Computed properties of VMo3Au2 (P1)

This crystal was derived from Nb2Au (Fmmm) by replacing 25% of the Nb by V in an ordered pattern, then rearranging the V and Nb atoms into a pattern of space group P1, then replacing Nb by Mo.

Method
The geometry is from PBEsol (420 eV cutoff). Values from the hybrid HSE06 and the machine-learned potential PET-MAD-S 1.6 follow a separate relaxation.

Computing times, on virtual CPUs of a shared AMD EPYC server
Method | k-points | One run
PBEsol | 14×7×5 | 1.7 min on 1 CPU
r2SCAN | 14×7×5 | 1.9 min on 1 CPU
HSE06 | 11×6×4 | 2.1 min on 4 CPUs
PET-MAD-S 1.6 | n/a | under 1 s on 1 CPU
One run is the wall time to compute the 6-atom cell from scratch, at fixed geometry with those k-points, plus any analysis of its bands, orbitals and charges, which differs between methods.

HSE06 tends to make a metal's bands too wide and its moments too large, so a GGA is often nearer to measurement. The density of states is a broadened average over interpolated bands, and can be 20% or more from the value at the Fermi level itself.

Structure
data_VMo3Au2
_symmetry_space_group_name_H-M 'P1'
_symmetry_Int_Tables_number 1
_cell_length_a 2.692
_cell_length_b 5.292
_cell_length_c 6.879
_cell_angle_alpha 77.52
_cell_angle_beta 82.06
_cell_angle_gamma 76.34
loop_
_atom_site_label
_atom_site_fract_x
_atom_site_fract_y
_atom_site_fract_z
V1 0.1668 0.1549 0.3577
Mo1 0.6622 0.669 0.3416
Mo2 0.8357 0.8313 0.671
Mo3 0.3463 0.3331 0.6565
Au1 0.0444 0.0069 0.01
Au2 0.4316 0.4917 0.0153

Stability
At 0 K, PET-MAD-S 1.6 finds no imaginary vibration in a supercell of 12 atoms. In PBEsol it is unstable against its elements.

Properties
Property | Method and value
Formation energy (eV/atom) | PBEsol gives 0.100, HSE06 gives 0.151, PET-MAD-S 1.6 gives 0.097
Volume per atom (Å³) | PBEsol gives 15.43, HSE06 gives 15.66, PET-MAD-S 1.6 gives 15.95
Bulk modulus (GPa) | PET-MAD-S 1.6 gives 185
Density of states at E_F (states/eV per atom) | PBEsol gives 0.73, HSE06 gives 0.50

It has no band gap in PBEsol, and the states at the Fermi level are mainly Mo d and V d. It has none in HSE06 either.